Relaxed structures: In3GaSe4

One point defect at a time was put into In3GaSe4: Ga vacancy; Se vacancy (site 2 of 4); Cu interstitial. The perfect cell has 32 atoms. Its lattice was held, and the atoms relaxed.

A neutral Se vacancy (site 2 of 4) in In3GaSe4 (P3m1), 32-atom cell, relaxed in PBE+D3(BJ) (GPAW):
{"group": "P3m1", "cell": {"a": 7.911, "c": 16.554}, "sites": [["Ga", "1c", "2/3", "1/3", 0.3327], ["Ga", "3d", 0.167, 0.3339, 0.331], ["In", "1a", 0, 0, 0.669], ["In", "1a", 0, 0, 0.8362], ["In", "1c", "2/3", "1/3", 0.1748], ["In", "3d", 0.1669, 0.3338, 0.1724], ["In", "3d", 0.5039, 0.0078, 0.6674], ["In", "3d", 0.5195, 0.0389, 0.8381], ["Se", "1a", 0, 0, 0.0933], ["Se", "1a", 0, 0, 0.3979], ["Se", "1c", "2/3", "1/3", 0.581], ["Se", "3d", 0.001, 0.5005, 0.3985], ["Se", "3d", 0.1669, 0.3337, 0.5893], ["Se", "3d", 0.1691, 0.3382, 0.9116], ["Se", "3d", 0.5014, 0.0028, 0.0927]]}

A neutral Cu interstitial in In3GaSe4 (P3m1), 32-atom cell, relaxed in PBE+D3(BJ) (GPAW):
{"group": "P3m1", "cell": {"a": 7.911, "c": 16.554}, "sites": [["Cu", "1a", 0, 0, 0.5221], ["Ga", "1c", "2/3", "1/3", 0.3364], ["Ga", "3d", 0.1767, 0.3534, 0.3313], ["In", "1a", 0, 0, 0.6852], ["In", "1a", 0, 0, 0.8517], ["In", "1c", "2/3", "1/3", 0.1777], ["In", "3d", 0.1702, 0.3403, 0.1734], ["In", "3d", 0.5021, 0.0041, 0.8366], ["In", "3d", 0.5048, 0.0096, 0.6678], ["Se", "1a", 0, 0, 0.0986], ["Se", "1a", 0, 0, 0.3825], ["Se", "1c", "2/3", "1/3", 0.5816], ["Se", "1c", "2/3", "1/3", 0.9193], ["Se", "3d", 0.0007, 0.5004, 0.4038], ["Se", "3d", 0.1635, 0.327, 0.5899], ["Se", "3d", 0.1717, 0.3433, 0.9192], ["Se", "3d", 0.5026, 0.0052, 0.0936]]}
